Relaxed structures: MgHg4SeTe4

One point defect at a time was put into MgHg4SeTe4: Te vacancy (site 3 of 4); Se-on-Hg antisite (site 1 of 4); Hg vacancy (site 4 of 4). The perfect cell has 30 atoms. Its lattice was held, and the atoms relaxed.

MgHg4SeTe4 (Imm2), relaxed in r2SCAN:
{"group": "Imm2", "cell": {"a": 4.586, "b": 4.594, "c": 31.983}, "sites": [["Hg", "2b", 0, 0.5, 0.0949], ["Hg", "2b", 0, 0.5, 0.3037], ["Hg", "2b", 0, 0.5, 0.6992], ["Hg", "2b", 0, 0.5, 0.9075], ["Mg", "2b", 0, 0.5, 0.4932], ["Se", "2a", 0, 0, 0.9539], ["Te", "2a", 0, 0, 0.1472], ["Te", "2a", 0, 0, 0.3559], ["Te", "2a", 0, 0, 0.5428], ["Te", "2a", 0, 0, 0.7516]]}

MgHg4SeTe4 (Imm2), relaxed in PBEsol:
{"group": "Imm2", "cell": {"a": 4.557, "b": 4.558, "c": 31.65}, "sites": [["Hg", "2b", 0, 0.5, 0.0928], ["Hg", "2b", 0, 0.5, 0.3007], ["Hg", "2b", 0, 0.5, 0.6965], ["Hg", "2b", 0, 0.5, 0.9047], ["Mg", "2b", 0, 0.5, 0.5069], ["Se", "2a", 0, 0, 0.5468], ["Te", "2a", 0, 0, 0.1444], ["Te", "2a", 0, 0, 0.3525], ["Te", "2a", 0, 0, 0.7484], ["Te", "2a", 0, 0, 0.9565]]}

MgHg4SeTe4 (Imm2), relaxed in r2SCAN+D3(BJ)-ATM:
{"group": "Imm2", "cell": {"a": 4.567, "b": 4.574, "c": 31.791}, "sites": [["Hg", "2b", 0, 0.5, 0.0948], ["Hg", "2b", 0, 0.5, 0.3037], ["Hg", "2b", 0, 0.5, 0.6992], ["Hg", "2b", 0, 0.5, 0.9077], ["Mg", "2b", 0, 0.5, 0.4931], ["Se", "2a", 0, 0, 0.954], ["Te", "2a", 0, 0, 0.1472], ["Te", "2a", 0, 0, 0.356], ["Te", "2a", 0, 0, 0.5427], ["Te", "2a", 0, 0, 0.7516]]}

A neutral Te vacancy (site 3 of 4) in MgHg4SeTe4 (Imm2), 30-atom cell, relaxed in r2SCAN:
29
Lattice="4.5856 4.5943 0 4.5856 -9.1885 0 -2.2928 -2.2971 -15.9913" pbc="T T T"
Mg 4.452 -4.612 -15.975
Mg -0.166 -4.659 -15.906
Mg 4.477 -8.763 -15.599
Se 2.139 -4.555 -14.687
Se 2.161 -9.188 -14.603
Se 2.202 0.009 -14.545
Hg 2.172 -6.829 -13.121
Hg 2.197 -2.338 -13.076
Hg 6.83 -6.821 -12.977
Te 4.472 -6.9 -11.448
Te -0.044 -2.335 -11.382
Te 4.501 -2.332 -11.44
Hg 4.537 -4.627 -9.697
Hg 4.533 -0.099 -9.681
Hg 0.026 -0.022 -9.709
Te 6.865 -4.556 -8.09
Te 2.252 -4.617 -8.028
Te 2.275 0.139 -8.022
Hg 2.131 -2.217 -6.46
Hg 2.443 -6.9 -6.269
Hg 6.804 -6.667 -6.194
Te 4.531 -2.538 -4.834
Te 0.016 -1.99 -4.596
Te 4.625 -7.166 -4.536
Hg 4.845 -0.006 -3.927
Hg 4.591 -4.842 -2.914
Hg 1.263 -0.319 -1.804
Te 2.101 -4.591 -1.561
Te 7.04 -4.591 -1.55

A neutral Te vacancy (site 3 of 4) in MgHg4SeTe4 (Imm2), 30-atom cell, relaxed in PBEsol:
29
Lattice="4.5578 4.5569 0 4.5578 -9.1138 0 -2.2789 -2.2784 -15.825" pbc="T T T"
Mg 4.416 -4.585 -15.788
Mg -0.194 -4.476 -15.822
Mg 4.411 -8.746 -15.512
Se 2.099 -4.51 -14.532
Se 2.133 -9.135 -14.415
Se 2.165 -0.007 -14.412
Hg 2.158 -6.791 -12.999
Hg 6.773 -6.849 -12.854
Hg 2.198 -2.329 -12.934
Te 4.435 -6.805 -11.316
Te -0.049 -2.287 -11.261
Te 4.48 -2.274 -11.303
Hg 4.53 -9.083 -9.616
Hg 4.521 -4.532 -9.587
Hg 4.545 -0.03 -9.569
Te 6.814 -4.592 -7.959
Te 2.249 0.072 -7.959
Te 2.26 -4.62 -7.907
Hg 2.082 -2.25 -6.367
Hg 2.434 -6.928 -6.189
Hg 6.771 -6.794 -6.145
Te 4.502 -2.423 -4.789
Te 4.548 2.578 -4.528
Te 4.604 -7.153 -4.435
Hg 4.947 0.024 -3.667
Hg 4.635 -4.711 -3.059
Hg 1.086 -0.252 -1.892
Te 7.02 -4.541 -1.579
Te 2.23 -4.526 -1.508

A neutral Te vacancy (site 3 of 4) in MgHg4SeTe4 (Imm2), 30-atom cell, relaxed in r2SCAN+D3(BJ)-ATM:
29
Lattice="4.5671 4.5739 0 4.5671 -9.1479 0 -2.2836 -2.287 -15.8956" pbc="T T T"
Mg 4.436 -4.602 -15.88
Mg -0.166 -4.603 -15.835
Mg 4.456 -8.795 -15.578
Se 2.128 -4.524 -14.614
Se 2.157 -9.15 -14.528
Se 2.189 0.014 -14.483
Hg 2.17 -6.788 -13.067
Hg 2.196 -2.305 -13.004
Hg 6.795 -6.789 -12.906
Te 4.448 -6.884 -11.38
Te 4.491 -2.34 -11.376
Te -0.043 -2.346 -11.318
Hg 0.03 -0.048 -9.653
Hg 4.515 -4.628 -9.632
Hg 4.518 -0.128 -9.615
Te 2.243 -4.608 -7.959
Te 6.839 -4.539 -8.034
Te 2.267 0.143 -7.964
Hg 2.084 -2.207 -6.418
Hg 2.433 -6.884 -6.2
Hg 6.772 -6.631 -6.136
Te 4.494 -2.523 -4.802
Te 4.614 -7.158 -4.471
Te 0.009 -1.968 -4.528
Hg 4.808 -0.005 -3.866
Hg 4.578 -4.801 -2.904
Hg 1.301 -0.19 -1.807
Te 7.029 -4.574 -1.558
Te 2.097 -4.564 -1.543

A neutral Se-on-Hg antisite (site 1 of 4) in MgHg4SeTe4 (Imm2), 30-atom cell, relaxed in r2SCAN:
30
Lattice="4.5856 4.5943 0 4.5856 -9.1885 0 -2.2928 -2.2971 -15.9913" pbc="T T T"
Mg 4.517 -4.589 -15.809
Mg 4.548 -9.167 -15.743
Mg -0.02 -4.601 -15.738
Se 2.22 -9.162 -14.53
Se 2.271 -4.593 -14.494
Se 2.266 -0.027 -14.493
Hg 2.29 2.278 -13.07
Hg 2.231 -6.926 -13
Hg 2.298 -2.353 -12.974
Te 4.575 -6.853 -11.415
Te -0.034 -2.187 -11.387
Te 4.565 -2.237 -11.319
Hg 4.574 -9.032 -9.654
Hg 4.604 -4.558 -9.703
Hg 4.385 0.182 -9.719
Te 2.208 -4.84 -8.188
Te 6.877 -4.82 -8.025
Te 2.235 -0.218 -7.972
Hg 2.686 -2.806 -6.447
Hg 6.688 -2.567 -6.393
Hg 2.395 1.996 -6.25
Te 4.542 -6.827 -4.841
Te 0.152 -2.254 -4.702
Te 4.587 -2.044 -4.654
Hg 4.707 -4.47 -3.31
Hg 4.451 -9.061 -3.171
Se 4.556 0.79 -2.417
Te 6.828 -4.599 -1.405
Te 2.414 -4.548 -1.391
Te 2.099 0.028 -1.299

A neutral Se-on-Hg antisite (site 1 of 4) in MgHg4SeTe4 (Imm2), 30-atom cell, relaxed in PBEsol:
30
Lattice="4.5578 4.5569 0 4.5578 -9.1138 0 -2.2789 -2.2784 -15.825" pbc="T T T"
Mg 4.544 -9.111 -15.597
Mg -0.006 -4.599 -15.571
Mg 4.501 -4.592 -15.644
Se 2.227 -9.09 -14.372
Se 2.269 -4.549 -14.319
Se 2.264 -0.017 -14.325
Hg 2.232 -6.849 -12.873
Hg 6.825 -6.819 -12.921
Hg 2.278 -2.291 -12.837
Te 4.546 -6.838 -11.279
Te -0.035 -2.255 -11.256
Te 4.546 -2.279 -11.206
Hg 4.562 -9.069 -9.599
Hg 4.572 -4.582 -9.587
Hg 4.457 0.055 -9.599
Te 2.235 -4.725 -8.028
Te 6.851 -4.699 -7.944
Te 2.237 -0.169 -7.911
Hg 2.539 -2.592 -6.328
Hg 6.634 -2.459 -6.306
Hg 2.326 2.092 -6.275
Te 4.506 -6.774 -4.796
Te 4.648 2.3 -4.667
Te 4.549 -2.002 -4.569
Hg 4.647 -4.433 -3.289
Hg 4.44 -9.006 -3.164
Se 4.525 0.761 -2.38
Te 6.791 -4.586 -1.431
Te 2.413 -4.546 -1.388
Te 2.084 -0.005 -1.311

A neutral Se-on-Hg antisite (site 1 of 4) in MgHg4SeTe4 (Imm2), 30-atom cell, relaxed in r2SCAN+D3(BJ)-ATM:
30
Lattice="4.5671 4.5739 0 4.5671 -9.1479 0 -2.2836 -2.287 -15.8956" pbc="T T T"
Mg 4.532 -9.139 -15.65
Mg 4.495 -4.576 -15.717
Mg -0.023 -4.59 -15.649
Se 2.209 -9.125 -14.452
Se 2.258 -4.577 -14.413
Se 2.257 -0.042 -14.409
Hg 2.289 2.257 -13.005
Hg 2.221 -6.904 -12.925
Hg 2.293 -2.36 -12.888
Te 4.561 -6.81 -11.356
Te -0.036 -2.155 -11.318
Te 4.55 -2.21 -11.243
Hg 4.339 0.213 -9.654
Hg 4.542 -8.959 -9.583
Hg 4.587 -4.525 -9.644
Te 2.187 -4.833 -8.152
Te 6.843 -4.817 -7.966
Te 2.211 -0.242 -7.914
Hg 2.703 -2.836 -6.399
Hg 6.655 -2.563 -6.352
Hg 2.407 1.956 -6.196
Te 4.528 -6.775 -4.826
Te 0.173 -2.233 -4.676
Te 4.569 -2 -4.614
Hg 4.69 -4.43 -3.288
Hg 4.43 -8.995 -3.159
Se 4.538 0.799 -2.401
Te 6.803 -4.589 -1.396
Te 2.408 -4.539 -1.393
Te 2.083 0.016 -1.299

A neutral Hg vacancy (site 4 of 4) in MgHg4SeTe4 (Imm2), 30-atom cell, relaxed in r2SCAN:
29
Lattice="4.5856 4.5943 0 4.5856 -9.1885 0 -2.2928 -2.2971 -15.9913" pbc="T T T"
Mg -0.056 -4.615 -15.644
Mg 4.642 -4.574 -15.644
Mg 0 0 -15.611
Se 2.304 -9.204 -14.388
Se 2.293 -4.594 -14.438
Se 2.281 0.015 -14.388
Hg 2.387 -6.954 -13.019
Hg 2.199 -2.234 -13.019
Te 4.829 -6.884 -11.529
Te -0.243 -2.304 -11.529
Te 4.586 -2.297 -11.355
Hg 0 0 -9.958
Hg 4.567 -4.708 -9.83
Hg 4.604 0.114 -9.83
Te 2.293 -4.594 -8.088
Te 6.903 -4.567 -8.115
Te 2.268 -0.028 -8.115
Hg 2.293 2.297 -6.48
Hg 2.292 -6.899 -6.387
Hg 2.293 -2.289 -6.387
Te 4.607 -6.883 -4.727
Te 4.586 -2.297 -4.703
Te 4.564 2.288 -4.727
Hg 4.609 -4.605 -2.968
Hg 0 0 -3.006
Hg 4.562 0.011 -2.968
Te 2.293 -4.594 -1.346
Te 6.899 -4.591 -1.318
Te 2.272 -0.004 -1.318

A neutral Hg vacancy (site 4 of 4) in MgHg4SeTe4 (Imm2), 30-atom cell, relaxed in PBEsol:
29
Lattice="4.5578 4.5569 0 4.5578 -9.1138 0 -2.2789 -2.2784 -15.825" pbc="T T T"
Mg -0.079 -4.577 -15.463
Mg 4.637 -4.537 -15.463
Mg 0 0 -15.417
Se 2.279 -4.557 -14.268
Se 2.297 -9.179 -14.154
Se 2.261 0.065 -14.154
Hg 2.383 -6.889 -12.874
Hg 2.175 -2.225 -12.874
Te 4.844 -6.833 -11.433
Te -0.286 -2.281 -11.433
Te 4.558 -2.278 -11.246
Hg 0 0 -9.855
Hg 4.559 -4.672 -9.739
Hg 4.557 0.115 -9.739
Te 2.279 -4.557 -8.036
Te 6.867 -4.529 -8.041
Te 2.249 -0.028 -8.041
Hg 2.279 2.278 -6.413
Hg 2.282 -6.83 -6.339
Hg 2.276 -2.284 -6.339
Te 4.576 -6.826 -4.686
Te 4.558 -2.278 -4.673
Te 4.54 2.269 -4.686
Hg 4.581 -4.56 -2.956
Hg 0 0 -2.983
Hg 4.535 0.003 -2.956
Te 2.279 -4.557 -1.342
Te 6.854 -4.558 -1.313
Te 2.261 0.001 -1.313

A neutral Hg vacancy (site 4 of 4) in MgHg4SeTe4 (Imm2), 30-atom cell, relaxed in r2SCAN+D3(BJ)-ATM:
29
Lattice="4.5671 4.5739 0 4.5671 -9.1479 0 -2.2836 -2.287 -15.8956" pbc="T T T"
Mg -0.062 -4.59 -15.533
Mg 4.629 -4.558 -15.533
Mg 0 0 -15.5
Se 2.298 -9.197 -14.273
Se 2.284 -4.574 -14.344
Se 2.269 0.049 -14.273
Hg 2.38 -6.93 -12.938
Hg 2.187 -2.218 -12.938
Te 4.846 -6.855 -11.495
Te -0.279 -2.293 -11.495
Te 4.567 -2.287 -11.291
Hg 0 0 -9.923
Hg 4.551 -4.703 -9.785
Hg 4.583 0.129 -9.785
Te 2.284 -4.574 -8.054
Te 6.881 -4.543 -8.08
Te 2.253 -0.031 -8.08
Hg 2.284 2.287 -6.451
Hg 2.283 -6.867 -6.352
Hg 2.285 -2.281 -6.352
Te 4.59 -6.85 -4.699
Te 4.567 -2.287 -4.673
Te 4.545 2.276 -4.699
Hg 0 0 -2.986
Hg 4.589 -4.584 -2.943
Hg 4.545 0.01 -2.943
Te 2.284 -4.574 -1.319
Te 6.871 -4.573 -1.298
Te 2.263 -0.001 -1.298
